Relaxed structures: Ni5AuSn2

A uniaxial stress strained Ni5AuSn2 along [010]. Positive strain is tensile. Indices refer to the conventional cell of the ordered crystal (Amm2). On the hexagonal axes of the simpler crystal in which Ni and Au aren't told apart, [010] is of the type <11-20>. The atoms and the rest of the lattice relaxed, so that the only stress is the imposed one.

Ni5AuSn2 (Amm2), -1.5% uniaxial strain along [010], relaxed in PBEsol (GPAW) (doubtful):
{"group": "Amm2", "cell": {"a": 4.327, "b": 5.399, "c": 9.164}, "sites": [["Au", "2a", 0, 0, 0.8482], ["Ni", "2b", 0.5, 0, 0.156], ["Ni", "4d", 0, 0.2464, 0.088], ["Ni", "4e", 0.5, 0.2473, 0.4163], ["Sn", "2a", 0, 0, 0.3326], ["Sn", "2b", 0.5, 0, 0.6546]]}

Ni5AuSn2 (Amm2), -3% uniaxial strain along [010], relaxed in PBEsol (GPAW) (doubtful):
{"group": "Amm2", "cell": {"a": 4.348, "b": 5.317, "c": 9.215}, "sites": [["Au", "2a", 0, 0, 0.8475], ["Ni", "2b", 0.5, 0, 0.157], ["Ni", "4d", 0, 0.2465, 0.0873], ["Ni", "4e", 0.5, 0.2483, 0.417], ["Sn", "2a", 0, 0, 0.332], ["Sn", "2b", 0.5, 0, 0.655]]}

Ni5AuSn2 (Amm2), -4.5% uniaxial strain along [010], relaxed in PBEsol (GPAW) (doubtful):
{"group": "Amm2", "cell": {"a": 4.368, "b": 5.235, "c": 9.265}, "sites": [["Au", "2a", 0, 0, 0.8472], ["Ni", "2b", 0.5, 0, 0.1578], ["Ni", "4d", 0, 0.2469, 0.0867], ["Ni", "4e", 0.5, 0.2489, 0.4175], ["Sn", "2a", 0, 0, 0.3311], ["Sn", "2b", 0.5, 0, 0.6554]]}

Ni5AuSn2 (Amm2), -4.5% uniaxial strain along [010], other dimensions held, relaxed in PBEsol (GPAW):
{"group": "Amm2", "cell": {"a": 4.305, "b": 5.235, "c": 9.111}, "sites": [["Au", "2a", 0, 0, 0.8465], ["Ni", "2b", 0.5, 0, 0.1577], ["Ni", "4d", 0, 0.2465, 0.087], ["Ni", "4e", 0.5, 0.2486, 0.4171], ["Sn", "2a", 0, 0, 0.3322], ["Sn", "2b", 0.5, 0, 0.6553]]}
